Relaxed structures: Al2Se3

One point defect at a time was put into Al2Se3: Al vacancy (3-fold site); Se interstitial. The perfect cell has 30 atoms. Its lattice was held, and the atoms relaxed.

A neutral Al vacancy (3-fold site) in Al2Se3 (R3), 30-atom cell, spin-polarized, relaxed in r2SCAN (VASP) (doubtful: the cell, or its vacuum, may be too small for this result):
29
Lattice="-3.3509 5.804 0 6.7019 0 0 0 0 -19.2837" pbc="T T T"
Al -0.035 3.902 -18.9
Se 2.153 0.097 -18.58
Se 5.513 1.9 -18.561
Se 2.274 3.914 -18.563
Al 2.18 0.054 -16.276
Al 5.533 1.975 -16.256
Al 2.194 3.92 -16.259
Se 6.659 0.05 -15.186
Se 3.296 1.978 -15.207
Se -0.051 3.924 -15.236
Se 1.767 3.755 -11.956
Se -1.76 3.162 -11.847
Se 3.998 0.062 -11.673
Al -1.129 4.883 -10.328
Al 5.414 1.763 -9.971
Al 2.16 3.735 -9.602
Se -3.189 5.725 -9.171
Se 3.32 1.817 -8.663
Se -0.043 3.606 -8.605
Al 3.363 1.939 -6.154
Se -1.035 1.915 -5.655
Se 2.196 3.938 -5.681
Se -1.13 5.726 -5.675
Al 2.183 0.07 -3.395
Al 5.526 1.872 -3.375
Al 2.289 3.875 -3.393
Se 6.687 0 -2.294
Se 3.326 1.944 -2.297
Se -0.018 3.876 -2.337

A neutral Al vacancy (3-fold site) in Al2Se3 (R3), 30-atom cell, spin-polarized, relaxed in PBEsol (GPAW) (doubtful: the cell, or its vacuum, may be too small for this result):
29
Lattice="-3.3229 5.7554 0 6.6458 0 0 0 0 -19.0762" pbc="T T T"
Al -0.034 3.862 -18.677
Se 2.116 0.134 -18.41
Se 5.439 1.839 -18.39
Se 2.304 3.872 -18.395
Al 2.156 0.066 -16.097
Al 5.48 1.943 -16.077
Al 2.192 3.883 -16.083
Se 6.604 0.045 -14.958
Se 3.269 1.96 -14.97
Se -0.049 3.889 -15.047
Se 1.755 3.717 -11.869
Se -1.757 3.229 -11.74
Se 4.029 0.111 -11.593
Al -1.08 4.948 -10.174
Al 5.389 1.777 -9.886
Al 2.157 3.706 -9.509
Se -3.161 5.696 -8.999
Se 3.266 1.726 -8.609
Se -0.042 3.585 -8.475
Al 3.318 1.888 -6.077
Se 2.148 3.921 -5.676
Se -1.167 5.61 -5.655
Se -0.991 1.868 -5.646
Al 2.142 0.052 -3.367
Al 5.48 1.837 -3.355
Al 2.264 3.844 -3.377
Se -0.025 3.831 -2.295
Se 3.289 1.918 -2.249
Se 3.296 5.743 -2.205

A neutral Se interstitial in Al2Se3 (R3), 30-atom cell, relaxed in r2SCAN (VASP):
31
Lattice="-3.3509 5.804 0 6.7019 0 0 0 0 -19.2837" pbc="T T T"
Al 0.047 3.818 -19.058
Se 5.625 1.803 -18.623
Se 2.358 3.868 -18.642
Se -1.141 5.799 -18.618
Al -1.121 1.983 -16.362
Al 2.221 3.76 -16.383
Al -0.991 5.758 -16.356
Se 3.374 1.909 -15.261
Se 0.057 3.828 -15.254
Se -3.321 5.784 -15.289
Al -3.322 5.779 -12.706
Se -1.541 4.208 -12.204
Se 4.81 1.8 -12.104
Se 1.576 4.68 -11.792
Se 1.479 1.448 -11.564
Al -0.642 1.688 -10.025
Al -1.192 5.51 -9.995
Al 2.248 3.822 -9.651
Se 3.447 1.777 -8.813
Se -0.02 3.691 -8.771
Se -3.252 5.639 -8.618
Al 3.403 1.83 -6.219
Se -0.997 1.877 -5.736
Se 2.197 3.794 -5.744
Se -1.049 5.611 -5.744
Al 5.579 1.773 -3.476
Al 2.367 3.77 -3.482
Al -1.101 5.794 -3.485
Se 3.396 1.846 -2.359
Se 0.047 3.785 -2.399
Se 3.402 5.713 -2.385

A neutral Se interstitial in Al2Se3 (R3), 30-atom cell, relaxed in PBEsol (GPAW):
31
Lattice="-3.3229 5.7554 0 6.6458 0 0 0 0 -19.0762" pbc="T T T"
Al 0.037 3.786 -18.841
Se 2.16 0.032 -18.456
Se 5.541 1.755 -18.475
Se 2.37 3.831 -18.489
Al 5.483 1.978 -16.206
Al 2.171 3.729 -16.223
Al -1.013 5.727 -16.181
Se 0.022 3.801 -15.057
Se 3.303 5.751 -15.13
Se 3.31 1.907 -15.036
Al 6.569 0.076 -12.566
Se -1.609 4.223 -12.136
Se 4.726 1.818 -11.989
Se 1.44 4.723 -11.557
Se 1.491 1.495 -11.466
Al -0.634 1.652 -9.895
Al -1.063 5.456 -9.942
Al 2.271 3.77 -9.495
Se 3.498 1.719 -8.726
Se -0.003 3.632 -8.602
Se -3.122 5.582 -8.497
Al 3.419 1.774 -6.134
Se -0.905 1.819 -5.708
Se 2.201 3.764 -5.741
Se -1.02 5.489 -5.721
Al 2.363 3.73 -3.464
Al -1.088 5.728 -3.457
Al 5.551 1.733 -3.44
Se 0.059 3.738 -2.371
Se 3.375 1.817 -2.301
Se 3.386 5.643 -2.297
